Cubic ZnAg2Ge from first principles

This crystal was modelled from LiAg2Ge (Fm-3m) by replacing Li by Zn.

PBE: plane-wave DFT (VASP), gave the structure
SevenNet-l3i5: machine-learned potential, relaxed for itself
SCAN: meta-GGA DFT (GPAW), relaxed for itself

Computing times, on virtual CPUs of a shared server
Method | k-points | One run
PBE (VASP) | 9×9×9 | not given
SCAN (GPAW) | 9×9×9 | 2.8 min on 2 CPUs
SevenNet-l3i5 | n/a | under 1 s on 1 CPU
One run is the wall time to compute the 4-atom cell from scratch, at fixed geometry with those k-points, plus any analysis of its bands, orbitals and charges, which differs between methods.

A machine-learned potential finds that this structure, once disturbed, distorts and gains at least 55 meV per atom. The plasma energy is the unscreened one, from the bands' slopes on the Fermi surface, which was sampled on a fine grid of its own, and not on the k-mesh. It is not the plasmon's energy, which is shifted by transitions between bands. Among metals that have been measured, Drude fits to optical data mostly come within 10% of such values for simple and noble metals. They are up to about 40% lower for transition metals and their compounds, and lower still for strongly correlated ones. The product ρλ of resistivity and mean free path follows from the Fermi surface alone, which was sampled on a fine grid of its own, and not on the k-mesh. It assumes one mean free path λ for all electrons, and gives neither ρ nor λ by itself. The smaller it is, the less resistivity a thin film's or wire's surfaces add. As a guide to real films it is rough: among metals that have been measured, fits to resistivity against thickness match it for some, and are larger for most, at times tenfold.

Cubic, Fm-3m (No. 225), with a = 6.558 Å
Zn 4b (0, 0, 1/2)
Ge 4a (0, 0, 0)
Ag 8c (1/4, 1/4, 1/4)

At 0 K, PBE finds almost no stiffness against one strain. In PBE it is unstable against its elements.

Property | PBE | SevenNet-l3i5 | SCAN
Formation energy (eV/atom) | 0.139 | 0.109 | 0.189
Volume per atom (Å³) | 17.63 | 17.76 | 16.71
Drude plasma energy (mean over directions), in eV | 6.87 | n/a | n/a
Resistivity times mean free path, ρλ (mean over directions), in 10⁻¹⁶ Ω m² | 10.3 | n/a | n/a

It has no band gap in PBE.